Relaxed structures: Ba2TiPbO6

One point defect at a time was put into Ba2TiPbO6: Ba vacancy; Ti interstitial; F interstitial. The perfect cell has 30 atoms. Its lattice was held, and the atoms relaxed.

Ba2TiPbO6 (P4mm), relaxed in r2SCAN:
{"group": "P4mm", "cell": {"a": 5.809, "c": 4.277}, "sites": [["Ba", "2c", 0, 0.5, 0.9893], ["O", "1a", 0, 0, 0.0411], ["O", "1b", 0.5, 0.5, 0.0059], ["O", "4d", 0.2372, 0.2372, 0.5174], ["Pb", "1b", 0.5, 0.5, 0.5029], ["Ti", "1a", 0, 0, 0.4595]]}

A neutral Ba vacancy in Ba2TiPbO6 (P4mm), 30-atom cell, spin-polarized, relaxed in r2SCAN:
29
Lattice="4.2766 5.8088 0.0088 4.2886 0 -5.8 -4.2646 5.8088 -5.8177" pbc="T T T"
O 2.07 7.473 -10.038
O -0.011 5.792 -8.891
Pb -2.114 5.809 -8.65
Pb 2.141 5.79 -8.702
Ba -0.017 8.675 -8.689
Ba 4.39 8.724 -8.672
O 4.251 5.839 -8.478
O 2.099 9.854 -7.382
O 2.162 4.266 -7.193
O 6.348 7.32 -7.175
O 2.067 7.416 -7.145
Ti 2.235 2.916 -5.768
Ba 8.531 5.83 -5.794
O 4.195 8.704 -5.784
O 4.013 2.841 -5.742
Ba 4.26 5.804 -5.738
Ti -1.863 8.582 -5.742
O -0.133 8.762 -5.746
Ti 2.429 8.814 -5.709
O 6.297 4.352 -4.563
O -2.227 4.332 -4.469
O 1.997 1.465 -4.411
O 2.244 7.405 -4.406
O 2.155 4.175 -4.223
Pb 2.075 5.845 -2.945
Ba 0.034 2.924 -2.831
O 4.255 5.749 -2.8
O 2.013 1.579 -1.37
O 2.051 4.325 -1.191

A neutral Ba vacancy in Ba2TiPbO6 (P4mm), 30-atom cell, spin-polarized, relaxed in PBE (doubtful):
29
Lattice="4.3586 5.8506 0.009 4.3707 0 -5.8416 -4.3465 5.8506 -5.8596" pbc="T T T"
O 2.054 7.476 -10.223
O 0 5.829 -8.958
Ba 4.443 8.764 -8.775
Pb -2.137 5.856 -8.684
Pb 2.184 5.856 -8.734
Ba 0.053 8.747 -8.682
O 4.343 5.867 -8.546
O 2.204 4.222 -7.264
O 6.471 7.364 -7.19
O 2.201 7.451 -7.223
O 2.049 10.102 -7.228
Ba -4.323 5.867 -5.855
Ti 2.338 2.945 -5.829
O 4.137 2.883 -5.814
Ba 4.405 5.833 -5.782
Ti -1.98 8.747 -5.806
O 4.25 8.745 -5.831
Ti 2.476 8.812 -5.824
O -0.228 8.87 -5.801
O 2.07 1.467 -4.474
O -2.264 4.266 -4.418
O 6.393 4.316 -4.407
O 2.234 7.476 -4.384
O 2.21 4.186 -4.342
Pb 2.13 5.841 -2.957
Ba 0.04 2.956 -2.919
O 4.326 5.84 -2.848
O 2.022 1.645 -1.406
O 2.069 4.366 -1.294

A neutral Ti interstitial in Ba2TiPbO6 (P4mm), 30-atom cell, relaxed in r2SCAN:
31
Lattice="4.2766 5.8088 0.0088 4.2886 0 -5.8 -4.2646 5.8088 -5.8177" pbc="T T T"
O 2.38 7.53 -10.147
O 2.036 10.157 -9.921
O -0.006 5.92 -8.915
O 4.124 5.712 -8.576
Pb 2.076 5.83 -8.577
Ba 4.279 8.758 -8.646
Ti 2.152 11.493 -8.628
O 2.544 10.217 -7.176
O -1.754 7.411 -7.147
O 2.036 7.412 -7.128
O 1.913 4.31 -7
O 5.664 7.358 -6.877
O 5.813 4.136 -6.774
O 0.017 9.118 -5.868
Ba -3.13 5.859 -5.751
Ti -1.724 8.719 -5.822
O 3.728 2.556 -5.706
Ti 1.956 2.934 -5.677
Ba 0.121 5.791 -5.67
Ba 3.841 5.755 -5.694
Pb 6.943 5.937 -5.698
Ti 2.305 8.71 -5.681
O 4.073 8.681 -5.501
O 1.876 7.351 -4.489
O 1.914 4.13 -4.266
O -2.107 4.184 -4.221
O 1.803 1.372 -4.106
Ba 4.3 2.876 -2.975
Pb 2.09 5.814 -2.788
Ba 0 2.837 -2.704
O 4.677 5.728 -2.388

A neutral Ti interstitial in Ba2TiPbO6 (P4mm), 30-atom cell, relaxed in PBE:
31
Lattice="4.3586 5.8506 0.009 4.3707 0 -5.8416 -4.3465 5.8506 -5.8596" pbc="T T T"
O 2.441 7.568 -10.254
O 2.122 10.202 -9.933
O 0.026 5.983 -8.961
O 4.204 5.703 -8.678
Pb 2.134 5.89 -8.651
Ba 4.353 8.854 -8.732
Ti 2.148 11.561 -8.676
O -1.824 7.454 -7.214
O 2.153 7.502 -7.192
O 2.613 10.316 -7.176
O 1.943 4.361 -7.032
O 5.725 7.424 -6.908
O 5.885 4.159 -6.771
O -0.022 9.182 -5.957
Ti -1.756 8.762 -5.889
O 3.755 2.528 -5.778
Ba 3.901 5.828 -5.764
Ba -3.224 5.894 -5.793
Ti 1.997 2.977 -5.736
Ba 0.13 5.868 -5.737
Pb 7.049 5.975 -5.724
Ti 2.408 8.801 -5.713
O -0.184 2.934 -5.487
O 1.927 7.396 -4.547
O 2.031 4.136 -4.269
O -2.205 4.202 -4.263
O 1.826 1.351 -4.095
Ba 4.371 2.874 -3.026
Pb 2.118 5.884 -2.811
Ba 0.055 2.877 -2.72
O 4.742 5.701 -2.409

A neutral F interstitial in Ba2TiPbO6 (P4mm), 30-atom cell, relaxed in r2SCAN:
31
Lattice="4.2766 5.8088 0.0088 4.2886 0 -5.8 -4.2646 5.8088 -5.8177" pbc="T T T"
O 2.336 7.266 -10.3
O 2.167 9.975 -10.269
O 0.047 5.801 -8.845
Pb 2.179 11.541 -8.795
Pb 2.182 5.778 -8.723
Ba 0.128 8.694 -8.692
Ba 4.378 8.657 -8.688
O 4.32 5.761 -8.575
O 2.039 4.255 -7.18
F -1.65 7.305 -7.21
O 2.126 7.345 -7.202
O 6.431 7.34 -7.141
O 2.161 10.089 -7.14
O 4.884 2.448 -6.337
O 4.219 8.667 -5.863
Ti 1.917 2.854 -5.796
Ba -4.182 5.766 -5.827
Ba 0.097 5.756 -5.789
Ba 4.219 5.752 -5.8
Ti -1.778 8.742 -5.751
Ti 2.22 8.682 -5.815
O 0.112 8.7 -5.744
O 3.923 3.085 -5.467
O 2.181 7.285 -4.452
O 1.917 1.502 -4.444
O -2.056 4.212 -4.435
O 1.967 4.241 -4.427
Ba -0.071 2.877 -3.002
Pb 2.168 5.748 -2.865
O 4.303 5.787 -2.881
O 2.413 4.219 -1.353

A neutral F interstitial in Ba2TiPbO6 (P4mm), 30-atom cell, relaxed in PBE:
31
Lattice="4.3586 5.8506 0.009 4.3707 0 -5.8416 -4.3465 5.8506 -5.8596" pbc="T T T"
O 2.443 7.482 -10.201
O 0.047 5.876 -8.973
Pb 2.235 11.602 -8.905
Pb 2.228 5.824 -8.784
Ba 0.118 8.702 -8.801
Ba 4.49 8.707 -8.769
O 4.403 5.778 -8.592
O 1.996 4.19 -7.338
O 2.215 9.998 -7.348
F -1.773 7.164 -7.107
O 2.159 7.271 -7.112
O 6.547 7.292 -7.031
O 4.935 2.378 -6.235
Ti 2.356 8.746 -5.86
O 4.286 8.718 -5.882
Ba 0.153 11.537 -5.92
Ti 1.975 2.896 -5.807
Ba 0.138 5.832 -5.816
Ba 4.293 5.876 -5.81
Ti -1.812 8.796 -5.816
O 0.06 8.763 -5.817
O 3.965 3.237 -5.575
O 6.54 4.386 -4.735
O -2.09 4.366 -4.609
O 1.991 4.407 -4.586
O 2.222 7.464 -4.371
O 1.98 1.702 -4.305
Ba -0.036 2.928 -2.912
Pb 2.218 5.787 -2.861
O 4.402 5.818 -2.893
O 2.412 4.016 -1.57
